Relaxed structures: ZrTiSi2

Biaxial strain was applied to ZrTiSi2 in the (001) plane. Positive strain is tensile. Indices refer to the conventional cell of the ordered crystal (Pmn21). The atoms and the rest of the lattice relaxed, so that the only stress is the imposed one.

ZrTiSi2 (Pmn21), -1.5% biaxial strain in the (001) plane, relaxed in PBE (VASP):
{"group": "Pmn2_1", "cell": {"a": 3.672, "b": 6.67, "c": 5.224}, "sites": [["Si", "2a", 0, 0.1899, 0.8599], ["Si", "2a", 0, 0.7216, 0.6401], ["Ti", "2a", 0, 0.0767, 0.3753], ["Zr", "2a", 0, 0.5777, 0.1248]]}

ZrTiSi2 (Pmn21), -3% biaxial strain in the (001) plane, relaxed in PBE (VASP):
{"group": "Pmn2_1", "cell": {"a": 3.616, "b": 6.568, "c": 5.268}, "sites": [["Si", "2a", 0, 0.1889, 0.8611], ["Si", "2a", 0, 0.7212, 0.6388], ["Ti", "2a", 0, 0.0792, 0.3772], ["Zr", "2a", 0, 0.58, 0.1228]]}

ZrTiSi2 (Pmn21), -4.5% biaxial strain in the (001) plane, relaxed in PBE (VASP):
{"group": "Pmn2_1", "cell": {"a": 3.56, "b": 6.467, "c": 5.318}, "sites": [["Si", "2a", 0, 0.1881, 0.8621], ["Si", "2a", 0, 0.7212, 0.6377], ["Ti", "2a", 0, 0.0817, 0.3793], ["Zr", "2a", 0, 0.5822, 0.1208]]}

ZrTiSi2 (Pmn21), -4.5% biaxial strain in the (001) plane, other dimensions held, relaxed in PBE (VASP):
{"group": "Pmn2_1", "cell": {"a": 3.56, "b": 6.467, "c": 5.183}, "sites": [["Si", "2a", 0, 0.1881, 0.861], ["Si", "2a", 0, 0.7216, 0.6387], ["Ti", "2a", 0, 0.0797, 0.3776], ["Zr", "2a", 0, 0.5802, 0.1227]]}
